Relaxed structures: MnO2

The outermost plane of O on both faces of a (100) film of MnO2 was replaced by S or Se. The film has 12 atoms in its cell. They relaxed, at the in-plane lattice that an earlier step gave it.

A (100) film of MnO2, about 9 Å thick, spin-polarized, not the ground state, relaxed in LDA:
12
Lattice="2.8082 0 0 0 4.49 0 0 0 21.5366" pbc="T T F"
O 2.106 0.724 6.577
Mn 0.702 0.096 7.479
O 2.106 3.46 8.107
O 0.702 1.269 8.85
Mn 2.106 2.319 9.528
O 0.702 3.187 10.379
O 2.106 1.302 11.158
Mn 0.702 2.171 12.009
O 2.106 3.221 12.687
O 0.702 1.03 13.429
Mn 2.106 4.394 14.057
O 0.702 3.766 14.96

A (100) film of MnO2, about 9 Å thick, with S for the outermost O, spin-polarized, relaxed in LDA:
12
Lattice="2.8082 0 0 0 4.49 0 0 0 21.3805" pbc="T T F"
S 2.106 0.869 5.962
Mn 0.702 0.041 7.422
O 2.106 3.448 8.011
O 0.702 1.28 8.739
Mn 2.106 2.299 9.456
O 0.702 3.187 10.297
O 2.106 1.303 11.084
Mn 0.702 2.191 11.924
O 2.106 3.21 12.642
O 0.702 1.042 13.369
Mn 2.106 4.449 13.958
S 0.702 3.621 15.419

A (100) film of MnO2, about 9 Å thick, with Se for the outermost O, spin-polarized, relaxed in LDA:
12
Lattice="2.8082 0 0 0 4.49 0 0 0 21.3805" pbc="T T F"
Se 2.106 0.967 5.78
Mn 0.702 0.014 7.448
O 2.106 3.457 8.005
O 0.702 1.297 8.722
Mn 2.106 2.298 9.467
O 0.702 3.193 10.303
O 2.106 1.297 11.078
Mn 0.702 2.192 11.914
O 2.106 3.193 12.659
O 0.702 1.033 13.375
Mn 2.106 4.476 13.933
Se 0.702 3.523 15.6
